Ga4Al3InAs4Sb4 (Cm)

This crystal was built from GaAlPSb (P2/m; itself made from GaP by substitution) by replacing P by As, then replacing 25% of the Al by In in an ordered pattern.

How was it computed?
We optimised the atoms and lattice with plane-wave r2SCAN in VASP, keeping the symmetry. For comparison we relaxed it with PBEsol (GPAW) and the machine-learned potential PET-OMAD-S.

Computing times, on virtual CPUs of a shared Intel Xeon server
Method | k-points | One run
r2SCAN (VASP) | 5×5×5 | not given
PBEsol (GPAW) | 5×5×5 | 6 min on 8 CPUs
PET-OMAD-S | n/a | under 1 s on 1 CPU
One run is the wall time to compute the 16-atom cell from scratch, at fixed geometry with those k-points, plus any analysis of its bands, orbitals and charges, which differs between methods.

Where are the atoms?
The crystal is monoclinic (Cm). Its primitive cell in fractional coordinates:
a, b, c = 8.464, 8.48, 8.527 Å; α, β, γ = 119.48°, 119.75°, 60.06°
In 0.9548 0.4234 0.333
Al 0.4476 0.4186 0.3138
Al 0.0589 0.587 0.7048
Al 0.5499 0.5811 0.6808
As 0.0656 0.0469 0.1781
As 0.5628 0.0573 0.1828
As 0.9352 0.9437 0.8141
As 0.4358 0.9421 0.8137
Ga 0.433 0.9482 0.3153
Ga 0.9341 0.9482 0.3153
Ga 0.0652 0.0493 0.6772
Ga 0.5627 0.0493 0.6772
Sb 0.5576 0.5689 0.1959
Sb 0.0694 0.5689 0.1959
Sb 0.9313 0.4336 0.801
Sb 0.4361 0.4336 0.801

What does the calculation predict?
Formation energy (eV/atom): r2SCAN gives −0.136, PBEsol gives −0.027, PET-OMAD-S gives −0.035
Volume per atom (Å³): r2SCAN gives 27.22, PBEsol gives 26.97, PET-OMAD-S gives 26.95
Bulk modulus (GPa): PET-OMAD-S gives 49

It has no band gap in r2SCAN.

What is known of its stability?
At 0 K, PET-OMAD-S finds no imaginary vibration at the zone centre.